Crystal record: YFe2Co2Ge2 (Pnnm)

The starting structure is that of TmFe4Ge2 (Pnnm), with the Fe on one of its sites replaced by Co, and Tm replaced by Y.

Method
VASP relaxed the atoms and the lattice in PBE, with PBE PAW potentials (Fe_pv, Co, Ge_d, Y_sv), a 520 eV cutoff, Gaussian smearing of 0.1 eV and 4×4×7 k-points along the computed cell's own vectors. The spins are collinear and spin–orbit coupling is left out, so no moment has an orbital part. An atom's moment is the part within a sphere round it, so the atoms' moments needn't add up to the cell's. In a test, such moments on V to Ni lay typically 0.2 to 0.4 μB from measured ordered moments. In a test, a search of spin orders like the one below ended with antiparallel spins for three in four known antiferromagnets, and with parallel ones for seven in eight ferromagnets.

Computing times, on virtual CPUs of a shared Intel Xeon server
Method | k-points | Work | Runs | Total CPU time
PBE (VASP) | 4×4×7 | 1 cell of 14 atoms, relaxed | 8 | 9.4 h
A total includes any relaxation, mostly from another method's geometry, and further runs for band edges, spin states, other properties or references, whose cells and meshes can differ.

The PBE formation energy is against the pure elements, each relaxed by the same method, and has no fitted corrections. In a test on known compounds, such values lay typically 0.05 eV per atom from measured enthalpies, and over 0.18 in one case of ten. It doesn't show whether the crystal is stable against other compounds.

Structure
The crystal is orthorhombic, Pnnm (No. 58), with a = 6.692 Å, b = 7.596 Å, c = 3.998 Å. These and the sites are of the conventional cell, and the computed one has 14 atoms.

Element | Site | Position | Spin moment in PBE (μB)
Fe | 4g | 0.3607, 0.1092, 0 | 2.33
Co | 4g | 0.0735, 0.3442, 0 | 1.07
Ge | 4g | 0.7616, 0.1926, 0 | −0.06
Y | 2b | 0, 0, 1/2 | −0.11

Results
Net spin moment of the 14-atom cell: PBE gives 12.96 μB
Formation energy: PBE gives −0.364 eV/atom
Volume: PBE gives 14.52 Å³ per atom

In PBE the state given has parallel spins, and no gap or one of under 0.1 eV. Its spins started with sizes of 3 μB on Fe and 2.5 μB on Co. The crystal was first relaxed from a start with parallel spins, and two other patterns of signs were then tried at that geometry. The first state is the one given. The nearest other had antiparallel spins that cancel, and lay 32 meV per atom of Co or Fe above it. An order that wasn't tried may lie lower. The relaxation kept the symmetry of the atoms and their starting spins. Any distortions of under 0.02 Å were then averaged out.